Computed properties of Rh3Pt7 (C2/m)

The starting structure is a calculated one from the Alexandria database (agm003291127).

How was it computed?
Structure relaxed by r2SCAN in our DFT code. Also run on that structure: the hybrid HSE06 (our DFT code). Relaxed separately: PBEsol (our DFT code).

Computing times, on virtual CPUs of a shared AMD EPYC server
Method | k-points | One run
r2SCAN (our DFT code) | 8×8×6 | 2.7 min on 1 CPU
r2SCAN (VASP) | 8×8×6 | not given
PBEsol (our DFT code) | 8×8×6 | 1.7 min on 1 CPU
r2SCAN+SOC (our DFT code) | 8×8×6 | 2.3 min on 6 CPUs
HSE06 (our DFT code) | 8×8×6 | 2.7 min on 12 CPUs
HISS (our DFT code) | 8×8×6 | 2.2 min on 12 CPUs
One run is the wall time to compute the 10-atom cell from scratch, at fixed geometry with those k-points, plus any analysis of its bands, orbitals and charges, which differs between methods.

HSE06 tends to make a metal's bands too wide and its moments too large, so a GGA is often nearer to measurement. The density of states is a broadened average over interpolated bands, and can be 20% or more from the value at the Fermi level itself.

Where are the atoms?
The crystal is monoclinic (C2/m). Its primitive cell in fractional coordinates:
a, b, c = 7.295, 7.295, 5.511 Å; α, β, γ = 100.94°, 100.94°, 31.02°
Rh 0 0 0
Rh 0.2013 0.2013 0.5988
Rh 0.7987 0.7987 0.4012
Pt 0 0 0.5
Pt 0.1999 0.1999 0.102
Pt 0.8001 0.8001 0.898
Pt 0.3988 0.3988 0.6985
Pt 0.6012 0.6012 0.3015
Pt 0.4 0.4 0.1997
Pt 0.6 0.6 0.8003

What does the calculation predict?
Property | Method and value
Formation energy (eV/atom) | r2SCAN gives −0.015, PBEsol gives −0.013
Volume per atom (Å³) | r2SCAN gives 14.82, PBEsol gives 14.57
Bulk modulus (GPa) | PBEsol gives 291
Density of states at E_F (states/eV per atom) | r2SCAN gives 1.73, HSE06 gives 1.29, PBEsol gives 1.76
Shear modulus (GPa) | PBEsol gives 103
Debye temperature from elasticity (K) | PBEsol gives 318

It has no band gap in r2SCAN, and the states at the Fermi level are mainly Pt d and Rh d. It has none in HSE06 or HISS either. The machine-learned potential PET-MAD-S 1.6 disagrees on the shear modulus, giving 70 GPa.

What is known of its stability?
At 0 K, PBEsol finds no imaginary vibration at the zone centre.